Relaxed structures: Bi2Sb2Se3Te3

In Bi2Sb2Se3Te3, every Bi atom was replaced by Sc or As. Each began in the structure of Bi2Sb2Se3Te3, and the atoms and the lattice relaxed within its symmetry.

Bi2Sb2Se3Te3 (Imm2), unstable to distortion according to a learned potential, relaxed in PBEsol (VASP):
{"group": "Imm2", "cell": {"a": 4.034, "b": 6.132, "c": 23.12}, "sites": [["Bi", "2b", 0, 0.5, 0.3062], ["Bi", "2b", 0, 0.5, 0.7049], ["Sb", "2b", 0, 0.5, 0.0906], ["Sb", "2b", 0, 0.5, 0.9022], ["Se", "2a", 0, 0, 0.3143], ["Se", "2a", 0, 0, 0.496], ["Se", "2a", 0, 0, 0.8952], ["Te", "2a", 0, 0, 0.1037], ["Te", "2a", 0, 0, 0.6897], ["Te", "2b", 0, 0.5, 0.4971]]}

Sc2Sb2Se3Te3 (Imm2), unstable to distortion according to a learned potential, relaxed in PBEsol (VASP):
{"group": "Imm2", "cell": {"a": 3.772, "b": 5.441, "c": 25.753}, "sites": [["Sb", "2b", 0, 0.5, 0.0844], ["Sb", "2b", 0, 0.5, 0.8991], ["Sc", "2b", 0, 0.5, 0.2959], ["Sc", "2b", 0, 0.5, 0.723], ["Se", "2a", 0, 0, 0.2971], ["Se", "2a", 0, 0, 0.4767], ["Se", "2a", 0, 0, 0.8705], ["Te", "2a", 0, 0, 0.1362], ["Te", "2a", 0, 0, 0.709], ["Te", "2b", 0, 0.5, 0.5083]]}

As2Sb2Se3Te3 (Imm2), unstable to distortion according to a learned potential, relaxed in PBEsol (VASP):
{"group": "Imm2", "cell": {"a": 3.927, "b": 5.922, "c": 22.16}, "sites": [["As", "2b", 0, 0.5, 0.3052], ["As", "2b", 0, 0.5, 0.7037], ["Sb", "2b", 0, 0.5, 0.0984], ["Sb", "2b", 0, 0.5, 0.8941], ["Se", "2a", 0, 0, 0.3029], ["Se", "2a", 0, 0, 0.4953], ["Se", "2a", 0, 0, 0.8861], ["Te", "2a", 0, 0, 0.1136], ["Te", "2a", 0, 0, 0.7034], ["Te", "2b", 0, 0.5, 0.4971]]}
